Relaxed structures: Bi3O4Br

In Bi3O4Br, every Bi atom was replaced by P or Sb. Each began in the structure of Bi3O4Br, and the atoms and the lattice relaxed within its symmetry.

Bi3O4Br (P4/mmm), relaxed in LDA (Quantum ESPRESSO):
{"group": "P4/mmm", "cell": {"a": 3.903, "c": 9.053}, "sites": [["Bi", "1a", 0, 0, 0], ["Bi", "2h", 0.5, 0.5, 0.2811], ["Br", "1b", 0, 0, 0.5], ["O", "4i", 0, 0.5, 0.1619]]}

Bi3O4Br (P4/mmm), relaxed in LAK (VASP):
{"group": "P4/mmm", "cell": {"a": 3.993, "c": 9.574}, "sites": [["Bi", "1a", 0, 0, 0], ["Bi", "2h", 0.5, 0.5, 0.2705], ["Br", "1b", 0, 0, 0.5], ["O", "4i", 0, 0.5, 0.1571]]}

Bi3O4Br (P4/mmm), relaxed in PBEsol+D3 (SIESTA):
{"group": "P4/mmm", "cell": {"a": 3.948, "c": 9.013}, "sites": [["Bi", "1a", 0, 0, 0], ["Bi", "2h", 0.5, 0.5, 0.2859], ["Br", "1b", 0, 0, 0.5], ["O", "4i", 0, 0.5, 0.1632]]}

P3O4Br (P4/mmm), unstable to distortion according to a learned potential, relaxed in PBEsol (VASP):
{"group": "P4/mmm", "cell": {"a": 3.433, "c": 8.173}, "sites": [["Br", "1b", 0, 0, 0.5], ["O", "4i", 0, 0.5, 0.1611], ["P", "1a", 0, 0, 0], ["P", "2h", 0.5, 0.5, 0.2636]]}

P3O4Br (P4/mmm), unstable to distortion according to a learned potential, relaxed in LDA (Quantum ESPRESSO):
{"group": "P4/mmm", "cell": {"a": 3.404, "c": 8.063}, "sites": [["Br", "1b", 0, 0, 0.5], ["O", "4i", 0, 0.5, 0.1617], ["P", "1a", 0, 0, 0], ["P", "2h", 0.5, 0.5, 0.2646]]}

P3O4Br (P4/mmm), unstable to distortion according to a learned potential, relaxed in LAK (VASP):
{"group": "P4/mmm", "cell": {"a": 3.469, "c": 8.618}, "sites": [["Br", "1b", 0, 0, 0.5], ["O", "4i", 0, 0.5, 0.1554], ["P", "1a", 0, 0, 0], ["P", "2h", 0.5, 0.5, 0.2519]]}

P3O4Br (P4/mmm), unstable to distortion according to a learned potential, relaxed in HSE06 (VASP):
{"group": "P4/mmm", "cell": {"a": 3.41, "c": 8.309}, "sites": [["Br", "1b", 0, 0, 0.5], ["O", "4i", 0, 0.5, 0.1581], ["P", "1a", 0, 0, 0], ["P", "2h", 0.5, 0.5, 0.2587]]}

P3O4Br (P4/mmm), unstable to distortion according to a learned potential, relaxed in PBEsol+D3 (SIESTA):
{"group": "P4/mmm", "cell": {"a": 3.444, "c": 8.069}, "sites": [["Br", "1b", 0, 0, 0.5], ["O", "4i", 0, 0.5, 0.1627], ["P", "1a", 0, 0, 0], ["P", "2h", 0.5, 0.5, 0.2682]]}

Sb3O4Br (P4/mmm), unstable to distortion according to a learned potential, relaxed in PBEsol (VASP):
{"group": "P4/mmm", "cell": {"a": 3.807, "c": 8.941}, "sites": [["Br", "1b", 0, 0, 0.5], ["O", "4i", 0, 0.5, 0.1632], ["Sb", "1a", 0, 0, 0], ["Sb", "2h", 0.5, 0.5, 0.2792]]}

Sb3O4Br (P4/mmm), unstable to distortion according to a learned potential, relaxed in LDA (Quantum ESPRESSO):
{"group": "P4/mmm", "cell": {"a": 3.784, "c": 8.833}, "sites": [["Br", "1b", 0, 0, 0.5], ["O", "4i", 0, 0.5, 0.1642], ["Sb", "1a", 0, 0, 0], ["Sb", "2h", 0.5, 0.5, 0.2807]]}

Sb3O4Br (P4/mmm), unstable to distortion according to a learned potential, relaxed in LAK (VASP):
{"group": "P4/mmm", "cell": {"a": 3.843, "c": 9.426}, "sites": [["Br", "1b", 0, 0, 0.5], ["O", "4i", 0, 0.5, 0.1579], ["Sb", "1a", 0, 0, 0], ["Sb", "2h", 0.5, 0.5, 0.2675]]}

Sb3O4Br (P4/mmm), unstable to distortion according to a learned potential, relaxed in HSE06 (VASP):
{"group": "P4/mmm", "cell": {"a": 3.801, "c": 9.118}, "sites": [["Br", "1b", 0, 0, 0.5], ["O", "4i", 0, 0.5, 0.1602], ["Sb", "1a", 0, 0, 0], ["Sb", "2h", 0.5, 0.5, 0.273]]}

Sb3O4Br (P4/mmm), unstable to distortion according to a learned potential, relaxed in PBEsol+D3 (SIESTA):
{"group": "P4/mmm", "cell": {"a": 3.831, "c": 8.778}, "sites": [["Br", "1b", 0, 0, 0.5], ["O", "4i", 0, 0.5, 0.166], ["Sb", "1a", 0, 0, 0], ["Sb", "2h", 0.5, 0.5, 0.2869]]}
